Relaxed structures: Al2AsBi

Films of Al2AsBi with (110) faces were cut to different thicknesses. Each has the bulk's composition, and bare surfaces. Indices refer to the conventional cell of the ordered crystal (I-42d). The in-plane lattice was held at the bulk's, and all atoms relaxed.

Al2AsBi (I-42d), relaxed in HSE06 (our DFT code):
{"group": "I-42d", "cell": {"a": 6.018, "c": 11.945}, "sites": [["Al", "8d", 0.2157, 0.75, 0.625], ["As", "4b", 0, 0, 0.5], ["Bi", "4a", 0, 0, 0]]}

The (110) surface of Al2AsBi (I-42d), 4.3 Å film, relaxed in HSE06 (our DFT code):
8
Lattice="7.3333 -0.003 0 -2.3924 6.9321 0 0 0 15.4285" pbc="T T F"
Bi -0.998 3.333 6.143
As 1.472 6.783 6.619
Al 5.9 0.938 7.43
Al 1.077 4.538 7.476
Al 2.233 0.94 7.998
Al 4.743 4.537 7.952
As -2.195 6.784 8.81
Bi 2.669 3.331 9.285

The (110) surface of Al2AsBi (I-42d), 4.3 Å film, relaxed in PBEsol (our DFT code):
8
Lattice="7.3245 0.0001 0 -2.3866 6.9248 0 0 0 15.4285" pbc="T T F"
Bi -0.983 3.322 6.139
As 1.478 6.772 6.606
Al 5.885 0.945 7.451
Al 1.068 4.541 7.501
Al 4.73 4.541 7.928
Al 2.223 0.945 7.977
As -2.184 6.772 8.823
Bi 2.679 3.322 9.29

The (110) surface of Al2AsBi (I-42d), 4.3 Å film, relaxed in r2SCAN (our DFT code):
8
Lattice="7.3392 -0.0023 0 -2.3936 6.9379 0 0 0 15.4285" pbc="T T F"
Bi -0.999 3.336 6.143
As 1.473 6.79 6.632
Al 5.903 0.938 7.427
Al 1.081 4.543 7.473
Al 2.234 0.939 8.002
Al 4.75 4.541 7.956
As -2.196 6.791 8.797
Bi 2.67 3.335 9.285

The (110) surface of Al2AsBi (I-42d), 4.3 Å film, relaxed in LDA (CP2K):
8
Lattice="7.2599 -0.0085 0 -2.3737 6.8609 0 0 0 15.4285" pbc="T T F"
Bi -0.99 3.293 6.182
As 1.462 6.708 6.606
Al 5.84 0.925 7.455
Al 1.052 4.496 7.489
Al 4.682 4.492 7.94
Al 2.21 0.929 7.973
As -2.168 6.713 8.822
Bi 2.64 3.288 9.247

The (110) surface of Al2AsBi (I-42d), 6.4 Å film, relaxed in HSE06 (our DFT code):
12
Lattice="7.3333 -0.003 0 -2.3924 6.9321 0 0 0 17.5548" pbc="T T F"
Bi 6.041 3.481 6.26
As 3.696 0 6.546
Al 1.073 4.57 7.025
Al 5.895 0.883 7.163
Al 2.615 0.573 8.715
Bi 2.687 3.31 8.777
Al 5.251 4.27 8.84
As -2.216 6.806 8.777
Al 6.027 1.068 10.392
Al 0.97 4.426 10.53
As 6.145 3.435 11.009
Bi 3.619 0.084 11.295

The (110) surface of Al2AsBi (I-42d), 6.4 Å film, relaxed in PBEsol (our DFT code):
12
Lattice="7.3245 0.0001 0 -2.3866 6.9248 0 0 0 17.5548" pbc="T T F"
Bi 5.995 3.458 6.319
As 1.285 6.904 6.467
Al 1.04 4.565 7.084
Al 5.832 0.855 7.219
Al 2.637 0.515 8.65
Bi 2.714 3.288 8.777
As -2.2 6.791 8.777
Al 5.31 4.264 8.905
Al 6.03 1.132 10.336
Al 0.961 4.454 10.47
As -1.17 3.46 11.088
Bi 3.622 0.13 11.236

The (110) surface of Al2AsBi (I-42d), 6.4 Å film, relaxed in r2SCAN (our DFT code):
12
Lattice="7.3392 -0.0023 0 -2.3936 6.9379 0 0 0 17.5548" pbc="T T F"
Bi 6.046 3.483 6.245
As 3.705 0.004 6.56
Al 1.073 4.577 7.01
Al 5.908 0.884 7.156
Al 2.615 0.577 8.722
Bi 2.681 3.32 8.777
Al 5.252 4.275 8.833
As -2.216 6.811 8.777
Al 6.035 1.062 10.399
Al 0.968 4.43 10.544
As 6.15 3.431 10.994
Bi 3.623 0.085 11.31

The (110) surface of Al2AsBi (I-42d), 6.4 Å film, relaxed in LDA (CP2K):
12
Lattice="7.2599 -0.0085 0 -2.3737 6.8609 0 0 0 17.5548" pbc="T T F"
Bi 5.955 3.427 6.342
As 3.648 0.002 6.501
Al 1.047 4.529 7.057
Al 5.816 0.848 7.208
Al 2.612 0.543 8.665
Bi 2.654 3.276 8.777
As -2.182 6.724 8.777
Al 5.224 4.206 8.889
Al 5.98 1.078 10.347
Al 0.946 4.386 10.498
As 6.073 3.403 11.054
Bi 3.587 0.106 11.213

The (110) surface of Al2AsBi (I-42d), 8.5 Å film, relaxed in HSE06 (our DFT code):
16
Lattice="7.3333 -0.003 0 -2.3924 6.9321 0 0 0 19.6812" pbc="T T F"
Bi 6.034 3.489 6.313
As 3.707 -0.001 6.432
Al 1.035 4.628 7.13
Al 5.808 0.924 7.294
Al 2.502 0.668 8.473
Al 5.187 4.33 8.802
As -2.255 6.848 8.804
Bi 2.609 3.362 8.898
Bi 1.413 6.829 10.783
Al 6.383 0.864 10.879
As -1.059 3.382 10.878
Al 1.306 4.134 11.209
Al 4.612 4.39 12.387
Al 2.231 1.161 12.551
As 2.511 3.465 13.249
Bi 7.23 0.023 13.368

The (110) surface of Al2AsBi (I-42d), 8.5 Å film, relaxed in PBEsol (our DFT code):
16
Lattice="7.3245 0.0001 0 -2.3866 6.9248 0 0 0 19.6812" pbc="T T F"
Bi 6.017 3.493 6.341
As 1.318 6.917 6.391
Al 1.026 4.637 7.18
Al 5.768 0.93 7.331
Al 2.507 0.657 8.432
Al 5.203 4.336 8.831
As -2.239 6.842 8.788
Bi 2.62 3.35 8.934
Bi 1.427 6.813 10.747
Al 6.396 0.873 10.85
As -1.046 3.379 10.893
Al 1.314 4.119 11.249
Al 4.575 4.393 12.35
Al 2.219 1.174 12.501
Bi 7.211 0.03 13.34
As 2.511 3.455 13.29

The (110) surface of Al2AsBi (I-42d), 8.5 Å film, relaxed in r2SCAN (our DFT code):
16
Lattice="7.3392 -0.0023 0 -2.3936 6.9379 0 0 0 19.6812" pbc="T T F"
Bi 6.033 3.492 6.308
As 3.712 0.003 6.44
Al 1.037 4.632 7.102
Al 5.823 0.918 7.277
Al 2.504 0.668 8.478
Al 5.19 4.335 8.807
As -2.256 6.854 8.797
Bi 2.606 3.371 8.88
Bi 1.409 6.84 10.801
Al 6.387 0.866 10.874
As -1.059 3.385 10.884
Al 1.307 4.137 11.203
Al 4.626 4.387 12.404
Al 2.234 1.163 12.579
As 2.516 3.472 13.241
Bi 7.23 0.023 13.373

The (110) surface of Al2AsBi (I-42d), 8.5 Å film, relaxed in LDA (CP2K):
16
Lattice="7.2599 -0.0085 0 -2.3737 6.8609 0 0 0 19.6812" pbc="T T F"
As 3.664 0.004 6.439
Bi 5.964 3.451 6.374
Al 1.026 4.58 7.153
Al 5.751 0.903 7.311
Al 2.485 0.659 8.473
Al 5.128 4.277 8.83
As -2.23 6.773 8.804
Bi 2.575 3.327 8.913
Bi 1.388 6.758 10.769
Al 6.315 0.846 10.851
As -1.043 3.343 10.877
Al 1.298 4.09 11.208
Al 4.564 4.333 12.37
Al 2.213 1.15 12.529
As 2.477 3.434 13.242
Bi 7.15 0.021 13.307

The (110) surface of Al2AsBi (I-42d), 10.6 Å film, relaxed in HSE06 (our DFT code):
20
Lattice="7.3333 -0.003 0 -2.3924 6.9321 0 0 0 21.8076" pbc="T T F"
Bi 6.001 3.514 6.32
As 3.658 0.022 6.483
Al 0.999 4.639 7.128
Al 5.791 0.937 7.245
Al 2.481 0.675 8.547
As -2.278 6.849 8.727
Al 5.172 4.342 8.831
Bi 2.615 3.375 8.853
Al 6.299 0.906 10.716
As -1.103 3.4 10.904
Bi 1.329 6.891 10.904
Al 1.274 4.147 11.092
Al 4.991 4.089 12.976
Bi -2.261 6.825 12.955
As 2.587 3.384 13.081
Al 2.64 0.899 13.26
Al 1.079 4.616 14.563
Al 5.743 1.005 14.68
As 3.642 -0.001 15.325
Bi 6.045 3.575 15.488

The (110) surface of Al2AsBi (I-42d), 10.6 Å film, relaxed in PBEsol (our DFT code):
20
Lattice="7.3245 0.0001 0 -2.3866 6.9248 0 0 0 21.8076" pbc="T T F"
Bi 5.984 3.515 6.334
As 3.646 0.025 6.466
Al 0.984 4.647 7.17
Al 5.757 0.947 7.284
Al 2.485 0.667 8.537
As -2.263 6.837 8.712
Al 5.187 4.344 8.844
Bi 2.628 3.371 8.872
Al 6.301 0.908 10.692
As -1.092 3.39 10.904
Bi 1.333 6.884 10.904
Al 1.278 4.134 11.116
Bi -2.248 6.804 12.935
Al 4.991 4.068 12.964
As 2.593 3.374 13.095
Al 2.648 0.896 13.27
Al 1.063 4.636 14.524
Al 5.72 1.017 14.638
As 3.634 0.007 15.342
Bi 6.034 3.584 15.474

The (110) surface of Al2AsBi (I-42d), 10.6 Å film, relaxed in r2SCAN (our DFT code):
20
Lattice="7.3392 -0.0023 0 -2.3936 6.9379 0 0 0 21.8076" pbc="T T F"
Bi 6.003 3.517 6.314
As 3.666 0.023 6.484
Al 1.002 4.645 7.109
Al 5.803 0.933 7.23
Al 2.481 0.675 8.543
As -2.279 6.855 8.721
Bi 2.613 3.381 8.847
Al 5.176 4.349 8.833
Al 6.304 0.909 10.71
As -1.103 3.402 10.904
Bi 1.33 6.898 10.904
Al 1.274 4.149 11.097
Al 4.993 4.093 12.974
Bi -2.266 6.834 12.961
As 2.588 3.386 13.087
Al 2.643 0.902 13.265
Al 1.088 4.616 14.578
Al 5.747 1.004 14.699
As 1.252 6.932 15.324
Bi 6.049 3.582 15.494

The (110) surface of Al2AsBi (I-42d), 10.6 Å film, relaxed in LDA (CP2K):
20
Lattice="7.2599 -0.0085 0 -2.3737 6.8609 0 0 0 21.8076" pbc="T T F"
Bi 5.935 3.477 6.385
As 3.614 0.033 6.509
Al 0.991 4.596 7.161
Al 5.735 0.923 7.278
Al 2.466 0.668 8.571
As -2.251 6.775 8.743
Bi 2.582 3.341 8.877
Al 5.113 4.29 8.859
Al 6.236 0.887 10.709
As -1.091 3.362 10.904
Bi 1.312 6.817 10.904
Al 1.262 4.103 11.099
Al 4.94 4.047 12.948
Bi -2.248 6.757 12.931
As 2.565 3.339 13.064
Al 2.615 0.877 13.236
Al 1.066 4.564 14.529
Al 5.681 0.983 14.646
As 3.59 -0.001 15.298
Bi 5.976 3.535 15.423
